Relaxed structures: MgScCu2Ga2

In MgScCu2Ga2, one Cu atom in 12 was replaced by Ag or Au. All runs used one cell of 36 atoms, in which the atoms and the lattice relaxed.

MgScCu2Ga2 (P-3m1), relaxed in SOGGA (VASP):
{"group": "P-3m1", "cell": {"a": 4.242, "c": 6.0}, "sites": [["Cu", "2d", "1/3", "2/3", 0.7584], ["Ga", "2d", "1/3", "2/3", 0.2371], ["Mg", "1b", 0, 0, 0.5], ["Sc", "1a", 0, 0, 0]]}

MgScCu2Ga2 (P-3m1), relaxed in HSE06 (our DFT code):
{"group": "P-3m1", "cell": {"a": 4.307, "c": 6.124}, "sites": [["Cu", "2d", "1/3", "2/3", 0.2392], ["Ga", "2d", "1/3", "2/3", 0.7666], ["Mg", "1b", 0, 0, 0.5], ["Sc", "1a", 0, 0, 0]]}

Ag substituting for Cu in MgScCu2Ga2 (P-3m1), 1 in 12, relaxed in r2SCAN (our DFT code):
{"group": "P31m", "cell": {"a": 7.405, "c": 12.27}, "sites": [["Ag", "1a", 0, 0, 0.1407], ["Cu", "1a", 0, 0, 0.6225], ["Cu", "2b", "1/3", "2/3", 0.1174], ["Cu", "2b", "1/3", "2/3", 0.6174], ["Cu", "3c", 0, 0.6663, 0.8806], ["Cu", "3c", 0, 0.6671, 0.3807], ["Ga", "1a", 0, 0, 0.3842], ["Ga", "1a", 0, 0, 0.8706], ["Ga", "2b", "1/3", "2/3", 0.3836], ["Ga", "2b", "1/3", "2/3", 0.881], ["Ga", "3c", 0, 0.6554, 0.1146], ["Ga", "3c", 0, 0.6672, 0.6196], ["Mg", "3c", 0, 0.3371, 0.7491], ["Mg", "3c", 0, 0.3416, 0.2515], ["Sc", "3c", 0, 0.3294, 0.9977], ["Sc", "3c", 0, 0.3331, 0.5006]]}

Ag substituting for Cu in MgScCu2Ga2 (P-3m1), 1 in 12, relaxed in PBEsol (our DFT code):
{"group": "P31m", "cell": {"a": 7.38, "c": 12.132}, "sites": [["Ag", "1a", 0, 0, 0.1395], ["Cu", "1a", 0, 0, 0.6215], ["Cu", "2b", "1/3", "2/3", 0.1171], ["Cu", "2b", "1/3", "2/3", 0.6173], ["Cu", "3c", 0, 0.6663, 0.8809], ["Cu", "3c", 0, 0.6671, 0.3813], ["Ga", "1a", 0, 0, 0.3844], ["Ga", "1a", 0, 0, 0.8731], ["Ga", "2b", "1/3", "2/3", 0.3843], ["Ga", "2b", "1/3", "2/3", 0.882], ["Ga", "3c", 0, 0.6559, 0.1139], ["Ga", "3c", 0, 0.6671, 0.6183], ["Mg", "3c", 0, 0.3368, 0.7491], ["Mg", "3c", 0, 0.3413, 0.2514], ["Sc", "3c", 0, 0.3299, 0.9978], ["Sc", "3c", 0, 0.3332, 0.5006]]}

Ag substituting for Cu in MgScCu2Ga2 (P-3m1), 1 in 12, relaxed in SOGGA (VASP):
{"group": "P31m", "cell": {"a": 7.377, "c": 12.04}, "sites": [["Ag", "1a", 0, 0, 0.1387], ["Cu", "1a", 0, 0, 0.622], ["Cu", "2b", "1/3", "2/3", 0.1183], ["Cu", "2b", "1/3", "2/3", 0.6186], ["Cu", "3c", 0, 0.6663, 0.8799], ["Cu", "3c", 0, 0.6672, 0.3802], ["Ga", "1a", 0, 0, 0.3845], ["Ga", "1a", 0, 0, 0.8736], ["Ga", "2b", "1/3", "2/3", 0.3833], ["Ga", "2b", "1/3", "2/3", 0.8815], ["Ga", "3c", 0, 0.6563, 0.1148], ["Ga", "3c", 0, 0.6672, 0.6187], ["Mg", "3c", 0, 0.3362, 0.7492], ["Mg", "3c", 0, 0.3404, 0.2513], ["Sc", "3c", 0, 0.3303, 0.998], ["Sc", "3c", 0, 0.3335, 0.5005]]}

Ag substituting for Cu in MgScCu2Ga2 (P-3m1), 1 in 12, relaxed in HSE06 (our DFT code):
{"group": "P31m", "cell": {"a": 7.491, "c": 12.291}, "sites": [["Ag", "1a", 0, 0, 0.8637], ["Cu", "1a", 0, 0, 0.3797], ["Cu", "2b", "1/3", "2/3", 0.3827], ["Cu", "2b", "1/3", "2/3", 0.8833], ["Cu", "3c", 0, 0.6662, 0.1191], ["Cu", "3c", 0, 0.667, 0.6186], ["Ga", "1a", 0, 0, 0.1227], ["Ga", "1a", 0, 0, 0.614], ["Ga", "2b", "1/3", "2/3", 0.1164], ["Ga", "2b", "1/3", "2/3", 0.6149], ["Ga", "3c", 0, 0.6561, 0.8866], ["Ga", "3c", 0, 0.6669, 0.3832], ["Mg", "3c", 0, 0.3358, 0.2507], ["Mg", "3c", 0, 0.3399, 0.7488], ["Sc", "3c", 0, 0.3309, 0.0018], ["Sc", "3c", 0, 0.3332, 0.4995]]}

Au substituting for Cu in MgScCu2Ga2 (P-3m1), 1 in 12, relaxed in r2SCAN (our DFT code):
{"group": "P31m", "cell": {"a": 7.401, "c": 12.274}, "sites": [["Au", "1a", 0, 0, 0.8673], ["Cu", "1a", 0, 0, 0.3769], ["Cu", "2b", "1/3", "2/3", 0.3816], ["Cu", "2b", "1/3", "2/3", 0.8825], ["Cu", "3c", 0, 0.6657, 0.1205], ["Cu", "3c", 0, 0.6664, 0.6175], ["Ga", "1a", 0, 0, 0.1291], ["Ga", "1a", 0, 0, 0.6176], ["Ga", "2b", "1/3", "2/3", 0.1186], ["Ga", "2b", "1/3", "2/3", 0.6179], ["Ga", "3c", 0, 0.6538, 0.8836], ["Ga", "3c", 0, 0.6669, 0.3806], ["Mg", "3c", 0, 0.3359, 0.7484], ["Mg", "3c", 0, 0.3367, 0.2509], ["Sc", "3c", 0, 0.3299, 0.0017], ["Sc", "3c", 0, 0.3326, 0.4993]]}

Au substituting for Cu in MgScCu2Ga2 (P-3m1), 1 in 12, relaxed in PBEsol (our DFT code):
{"group": "P31m", "cell": {"a": 7.377, "c": 12.135}, "sites": [["Au", "1a", 0, 0, 0.1322], ["Cu", "1a", 0, 0, 0.6223], ["Cu", "2b", "1/3", "2/3", 0.1171], ["Cu", "2b", "1/3", "2/3", 0.6182], ["Cu", "3c", 0, 0.6658, 0.88], ["Cu", "3c", 0, 0.6664, 0.3828], ["Ga", "1a", 0, 0, 0.3827], ["Ga", "1a", 0, 0, 0.8731], ["Ga", "2b", "1/3", "2/3", 0.3831], ["Ga", "2b", "1/3", "2/3", 0.8823], ["Ga", "3c", 0, 0.6541, 0.1155], ["Ga", "3c", 0, 0.6669, 0.6182], ["Mg", "3c", 0, 0.3364, 0.2516], ["Mg", "3c", 0, 0.3365, 0.7492], ["Sc", "3c", 0, 0.3303, 0.9983], ["Sc", "3c", 0, 0.3326, 0.5007]]}

Au substituting for Cu in MgScCu2Ga2 (P-3m1), 1 in 12, relaxed in SOGGA (VASP):
{"group": "P31m", "cell": {"a": 7.374, "c": 12.041}, "sites": [["Au", "1a", 0, 0, 0.1317], ["Cu", "1a", 0, 0, 0.6226], ["Cu", "2b", "1/3", "2/3", 0.1186], ["Cu", "2b", "1/3", "2/3", 0.6193], ["Cu", "3c", 0, 0.6658, 0.8791], ["Cu", "3c", 0, 0.6665, 0.3817], ["Ga", "1a", 0, 0, 0.3825], ["Ga", "1a", 0, 0, 0.8736], ["Ga", "2b", "1/3", "2/3", 0.3822], ["Ga", "2b", "1/3", "2/3", 0.8817], ["Ga", "3c", 0, 0.6547, 0.1162], ["Ga", "3c", 0, 0.6669, 0.6186], ["Mg", "3c", 0, 0.3359, 0.2514], ["Mg", "3c", 0, 0.336, 0.7492], ["Sc", "3c", 0, 0.3308, 0.9985], ["Sc", "3c", 0, 0.3328, 0.5006]]}

Au substituting for Cu in MgScCu2Ga2 (P-3m1), 1 in 12, relaxed in HSE06 (our DFT code):
{"group": "P31m", "cell": {"a": 7.483, "c": 12.29}, "sites": [["Au", "1a", 0, 0, 0.1278], ["Cu", "1a", 0, 0, 0.6204], ["Cu", "2b", "1/3", "2/3", 0.1171], ["Cu", "2b", "1/3", "2/3", 0.6186], ["Cu", "3c", 0, 0.6656, 0.88], ["Cu", "3c", 0, 0.6663, 0.3828], ["Ga", "1a", 0, 0, 0.3846], ["Ga", "1a", 0, 0, 0.8773], ["Ga", "2b", "1/3", "2/3", 0.3835], ["Ga", "2b", "1/3", "2/3", 0.8836], ["Ga", "3c", 0, 0.655, 0.1153], ["Ga", "3c", 0, 0.6666, 0.6167], ["Mg", "3c", 0, 0.3336, 0.2514], ["Mg", "3c", 0, 0.3351, 0.7493], ["Sc", "3c", 0, 0.3317, 0.9988], ["Sc", "3c", 0, 0.3329, 0.5006]]}
